Relaxed structures: TiMo2Mn

In TiMo2Mn, every Ti atom was replaced by Al, Zr or Hf. Each began in the structure of TiMo2Mn, and the atoms and the lattice relaxed within its symmetry.

TiMo2Mn (F-43m), relaxed in PBEsol (VASP):
{"group": "F-43m", "cell": {"a": 6.076}, "sites": [["Mn", "4d", 0.25, 0.25, 0.75], ["Mo", "4b", 0, 0, 0.5], ["Mo", "4c", 0.25, 0.25, 0.25], ["Ti", "4a", 0, 0, 0]]}

TiMo2Mn (F-43m), relaxed in vdW-DF3-opt1 (Quantum ESPRESSO):
{"group": "F-43m", "cell": {"a": 6.085}, "sites": [["Mn", "4d", 0.25, 0.25, 0.75], ["Mo", "4b", 0, 0, 0.5], ["Mo", "4c", 0.25, 0.25, 0.25], ["Ti", "4a", 0, 0, 0]]}

TiMo2Mn (F-43m), relaxed in vdW-DF-C09 (SIESTA):
{"group": "F-43m", "cell": {"a": 6.089}, "sites": [["Mn", "4d", 0.25, 0.25, 0.75], ["Mo", "4b", 0, 0, 0.5], ["Mo", "4c", 0.25, 0.25, 0.25], ["Ti", "4a", 0, 0, 0]]}

AlMo2Mn (F-43m), spin-polarized, not the ground state, relaxed in r2SCAN (GPAW) (doubtful):
{"group": "F-43m", "cell": {"a": 6.219}, "sites": [["Al", "4a", 0, 0, 0], ["Mn", "4d", 0.25, 0.25, 0.75], ["Mo", "4b", 0, 0, 0.5], ["Mo", "4c", 0.25, 0.25, 0.25]]}

ZrMo2Mn (F-43m), relaxed in r2SCAN (GPAW):
{"group": "F-43m", "cell": {"a": 6.307}, "sites": [["Mn", "4d", 0.25, 0.25, 0.75], ["Mo", "4b", 0, 0, 0.5], ["Mo", "4c", 0.25, 0.25, 0.25], ["Zr", "4a", 0, 0, 0]]}

HfMo2Mn (F-43m), relaxed in vdW-DF3-opt1 (Quantum ESPRESSO):
{"group": "F-43m", "cell": {"a": 6.238}, "sites": [["Hf", "4a", 0, 0, 0], ["Mn", "4d", 0.25, 0.25, 0.75], ["Mo", "4b", 0, 0, 0.5], ["Mo", "4c", 0.25, 0.25, 0.25]]}

HfMo2Mn (F-43m), relaxed in r2SCAN (GPAW):
{"group": "F-43m", "cell": {"a": 6.287}, "sites": [["Hf", "4a", 0, 0, 0], ["Mn", "4d", 0.25, 0.25, 0.75], ["Mo", "4b", 0, 0, 0.5], ["Mo", "4c", 0.25, 0.25, 0.25]]}

HfMo2Mn (F-43m), relaxed in vdW-DF-C09 (SIESTA):
{"group": "F-43m", "cell": {"a": 6.243}, "sites": [["Hf", "4a", 0, 0, 0], ["Mn", "4d", 0.25, 0.25, 0.75], ["Mo", "4b", 0, 0, 0.5], ["Mo", "4c", 0.25, 0.25, 0.25]]}

ZrMo2Mn (F-43m), held on the lattice of TiMo2Mn, spin-polarized, relaxed in PBEsol (VASP):
{"group": "F-43m", "cell": {"a": 6.076}, "sites": [["Mn", "4d", 0.25, 0.25, 0.75], ["Mo", "4b", 0, 0, 0.5], ["Mo", "4c", 0.25, 0.25, 0.25], ["Zr", "4a", 0, 0, 0]]}

ZrMo2Mn (F-43m), held on the lattice of TiMo2Mn, spin-polarized, relaxed in r2SCAN (GPAW) (doubtful):
{"group": "F-43m", "cell": {"a": 6.127}, "sites": [["Mn", "4d", 0.25, 0.25, 0.75], ["Mo", "4b", 0, 0, 0.5], ["Mo", "4c", 0.25, 0.25, 0.25], ["Zr", "4a", 0, 0, 0]]}
